Relaxed structures: Cs2GeCl6

In Cs2GeCl6, one Ge atom in 4 was replaced by Al, Zr or Sn. All runs used one cell of 36 atoms, in which the atoms and the lattice relaxed.

Al substituting for Ge in Cs2GeCl6 (Fm-3m), 1 in 4, spin-polarized, relaxed in PBE (VASP):
{"group": "Pm-3m", "cell": {"a": 10.572}, "sites": [["Al", "1a", 0, 0, 0], ["Cl", "6e", 0, 0, 0.2211], ["Cl", "6f", 0.221, 0.5, 0.5], ["Cl", "12h", 0, 0.2789, 0.5], ["Cs", "8g", 0.249, 0.249, 0.249], ["Ge", "3c", 0, 0.5, 0.5]]}

Zr substituting for Ge in Cs2GeCl6 (Fm-3m), 1 in 4, relaxed in PBE (VASP):
{"group": "Pm-3m", "cell": {"a": 10.619}, "sites": [["Cl", "6e", 0, 0, 0.2341], ["Cl", "6f", 0.2209, 0.5, 0.5], ["Cl", "12h", 0, 0.2801, 0.5], ["Cs", "8g", 0.2517, 0.2517, 0.2517], ["Ge", "3c", 0, 0.5, 0.5], ["Zr", "1a", 0, 0, 0]]}

Sn substituting for Ge in Cs2GeCl6 (Fm-3m), 1 in 4, relaxed in PBE (VASP):
{"group": "Pm-3m", "cell": {"a": 10.62}, "sites": [["Cl", "6e", 0, 0, 0.2333], ["Cl", "6f", 0.2207, 0.5, 0.5], ["Cl", "12h", 0, 0.28, 0.5], ["Cs", "8g", 0.2514, 0.2514, 0.2514], ["Ge", "3c", 0, 0.5, 0.5], ["Sn", "1a", 0, 0, 0]]}
